Relaxed structures: Ge2S3Se

In Ge2S3Se, one Se atom in 6 was replaced by As, Te or I. All runs used one cell of 36 atoms, in which the atoms and the lattice relaxed.

As substituting for Se in Ge2S3Se (Cm), 1 in 6, spin-polarized, relaxed in r2SCAN+D3(BJ):
36
Lattice="-2.3984 8.8911 -4.9268 2.3984 8.8911 4.9268 10.6767 0 -0.6349" pbc="T T T"
S 6.696 8.891 -5.032
S 3.191 8.891 -3.578
Se 5.047 5.921 -2.103
Se 5.047 11.862 -2.103
As -0.61 8.891 -1.837
S 6.961 2.939 -0.721
S 7.012 8.891 -0.736
S 6.961 14.843 -0.721
Ge 10.624 7.401 -0.644
Ge 10.624 10.381 -0.644
S 1.597 5.944 -0.463
S 1.597 11.838 -0.463
Ge 5.316 1.495 -0.295
Ge 5.358 4.433 -0.303
Ge 5.382 7.413 -0.317
Ge 5.382 10.369 -0.317
Ge 5.358 13.35 -0.303
Ge 5.316 16.287 -0.295
Ge -0.001 1.472 -0.037
Ge 0.008 4.458 0.011
S 9.09 5.887 -0.024
S 9.09 11.896 -0.024
Ge 0.008 13.324 0.011
Ge -0.001 16.311 -0.037
S 3.733 2.987 0.191
S 3.789 8.891 0.176
S 3.733 14.796 0.191
S 11.062 2.934 0.971
S 11.05 8.891 0.979
S 11.062 14.849 0.971
S 5.685 5.931 1.323
S 5.685 11.852 1.323
Se 7.407 8.891 2.839
Se 2.022 5.903 3.135
Se 2.022 11.879 3.135
S 3.994 8.891 4.374

As substituting for Se in Ge2S3Se (Cm), 1 in 6, spin-polarized, relaxed in rVV10:
36
Lattice="-2.5469 9.0387 -4.8741 2.5469 9.0387 4.8741 10.7472 0 -0.3406" pbc="T T T"
S 6.51 9.039 -4.681
S 8.578 6.08 -3.582
S 8.578 11.998 -3.582
S 2.973 9.039 -3.297
Se 5.084 6.009 -1.987
Se 5.084 12.069 -1.987
As -0.479 9.039 -1.948
S 6.995 2.945 -0.55
S 7.145 9.039 -0.6
S 6.995 15.132 -0.55
S 1.674 5.993 -0.466
S 1.674 12.085 -0.466
Ge 10.673 1.497 -0.391
Ge 10.673 16.58 -0.391
Ge 5.475 7.534 -0.173
Ge 5.475 10.543 -0.173
Ge 5.279 1.524 -0.114
Ge 5.396 4.508 -0.133
Ge 0.018 7.529 -0.051
Ge 0.018 10.549 -0.051
Ge 5.396 13.569 -0.133
Ge 5.279 16.554 -0.114
Ge 0.011 4.531 0.014
Ge 0.011 13.547 0.014
S 9.166 6.025 0.268
S 3.852 9.039 0.328
S 9.166 12.052 0.268
S 3.701 3.078 0.374
S 3.701 15 0.374
S 11.207 9.039 1.272
S 5.781 6.035 1.513
S 5.781 12.043 1.513
Se 7.524 9.039 2.922
Se 2.101 5.984 3.037
Se 2.101 12.093 3.037
S 4.092 9.039 4.278

Te substituting for Se in Ge2S3Se (Cm), 1 in 6, relaxed in r2SCAN+D3(BJ):
36
Lattice="-2.3919 8.9061 -4.9675 2.3919 8.9061 4.9675 10.7537 0 -0.6897" pbc="T T T"
S 6.714 8.906 -5.225
S 3.38 8.906 -3.668
Se 5.039 5.935 -2.098
Se 5.039 11.877 -2.098
Te -0.355 8.906 -2.022
Ge 10.702 1.468 -0.774
S 7.006 2.977 -0.755
S 7.006 14.835 -0.755
Ge 10.702 16.345 -0.774
Ge 10.753 4.444 -0.657
S 7 8.906 -0.747
Ge 10.753 13.369 -0.657
S 1.635 5.893 -0.386
S 1.635 11.919 -0.386
Ge 5.399 1.495 -0.317
Ge 5.382 4.442 -0.308
Ge 5.381 7.433 -0.312
Ge 5.381 10.379 -0.312
Ge 5.382 13.371 -0.308
Ge 5.399 16.317 -0.317
S 9.171 5.911 -0.108
S 9.171 11.901 -0.108
Ge 0.002 7.377 -0.004
Ge 0.002 10.435 -0.004
S 3.793 2.958 0.202
S 3.783 8.906 0.192
S 3.793 14.854 0.202
S 11.082 2.887 0.914
S 11.085 8.906 0.906
S 11.082 14.925 0.914
S 5.715 5.939 1.316
S 5.715 11.873 1.316
Se 7.43 8.906 2.866
Se 2.005 5.883 3.159
Se 2.005 11.929 3.159
S 3.936 8.906 4.35

Te substituting for Se in Ge2S3Se (Cm), 1 in 6, relaxed in rVV10:
36
Lattice="-2.4904 9.0539 -4.9017 2.4904 9.0539 4.9017 10.8075 0 -0.4934" pbc="T T T"
S 6.631 9.054 -4.953
S 8.665 6.131 -3.779
S 8.665 11.977 -3.779
S 3.351 9.054 -3.452
Te -0.404 9.054 -2.082
Se 5.057 6.026 -2.024
Se 5.057 12.082 -2.024
S 7.07 3.027 -0.654
S 7.061 9.054 -0.663
S 7.07 15.081 -0.654
Ge 10.741 1.493 -0.605
Ge 10.741 16.615 -0.605
Ge 10.803 4.517 -0.472
Ge 10.803 13.59 -0.472
S 1.658 5.995 -0.428
S 1.658 12.113 -0.428
Ge 5.433 1.52 -0.196
Ge 5.415 4.516 -0.183
Ge 5.413 7.556 -0.201
Ge 5.413 10.552 -0.201
Ge 5.415 13.592 -0.183
Ge 5.433 16.587 -0.196
Ge -0.01 7.502 -0.018
Ge -0.01 10.606 -0.018
S 9.193 6.006 0.109
S 9.193 12.102 0.109
S 3.784 9.054 0.32
S 3.799 3.007 0.354
S 3.799 15.101 0.354
S 11.159 9.054 1.121
S 5.772 6.044 1.467
S 5.772 12.063 1.467
Se 7.538 9.054 2.878
Se 2.074 5.97 3.031
Se 2.074 12.138 3.031
S 4.049 9.054 4.231

I substituting for Se in Ge2S3Se (Cm), 1 in 6, spin-polarized, relaxed in r2SCAN+D3(BJ):
36
Lattice="-2.4203 8.9272 -4.9918 2.4203 8.9272 4.9918 10.7511 0 -0.6299" pbc="T T T"
S 6.704 8.927 -5.168
S 3.326 8.927 -3.7
Se 5.027 5.945 -2.114
I -0.316 8.927 -2.075
Se 5.027 11.91 -2.114
S 6.995 2.983 -0.752
S 6.994 8.927 -0.751
S 6.995 14.872 -0.752
Ge 10.72 1.474 -0.686
Ge 10.72 16.381 -0.686
Ge 10.746 4.442 -0.59
Ge 10.746 13.412 -0.59
Ge 10.773 7.357 -0.482
Ge 10.773 10.497 -0.482
Ge 5.384 1.5 -0.326
Ge 5.369 4.451 -0.32
S 1.648 5.887 -0.342
Ge 5.371 7.448 -0.333
Ge 5.371 10.406 -0.333
S 1.648 11.967 -0.342
Ge 5.369 13.403 -0.32
Ge 5.384 16.354 -0.326
S 9.152 5.885 -0.001
S 9.152 11.969 -0.001
S 3.779 2.967 0.188
S 3.772 8.927 0.158
S 3.779 14.887 0.188
S 11.095 2.905 0.987
S 11.095 14.949 0.987
S 11.099 8.927 1.096
S 5.695 5.957 1.3
S 5.695 11.897 1.3
Se 7.446 8.927 2.881
Se 2.043 5.912 3.195
Se 2.043 11.942 3.195
S 3.994 8.927 4.432

I substituting for Se in Ge2S3Se (Cm), 1 in 6, spin-polarized, relaxed in rVV10:
36
Lattice="-2.5112 9.0688 -4.9128 2.5112 9.0688 4.9128 10.7911 0 -0.4436" pbc="T T T"
S 6.627 9.069 -4.864
S 8.661 6.112 -3.706
S 8.661 12.026 -3.706
S 3.277 9.069 -3.5
Se 5.023 6.036 -2.074
I -0.372 9.069 -2.07
Se 5.023 12.102 -2.074
S 7.043 3.027 -0.69
S 7.038 9.069 -0.689
S 7.043 15.11 -0.69
Ge 10.761 1.499 -0.496
Ge 10.761 16.638 -0.496
Ge 10.787 4.516 -0.406
S 1.678 5.991 -0.382
S 1.678 12.147 -0.382
Ge 10.787 13.621 -0.406
Ge 10.819 7.476 -0.263
Ge 10.819 10.661 -0.263
Ge 5.396 1.525 -0.237
Ge 5.387 4.522 -0.232
Ge 5.385 7.565 -0.249
Ge 5.385 10.572 -0.249
Ge 5.387 13.616 -0.232
Ge 5.396 16.613 -0.237
S 9.163 5.982 0.223
S 9.163 12.156 0.223
S 3.767 3.019 0.312
S 3.756 9.069 0.271
S 3.767 15.119 0.312
S 5.742 6.055 1.419
S 11.185 9.069 1.354
S 5.742 12.083 1.419
Se 7.519 9.069 2.848
Se 2.116 6.007 3.071
Se 2.116 12.131 3.071
S 4.118 9.069 4.336
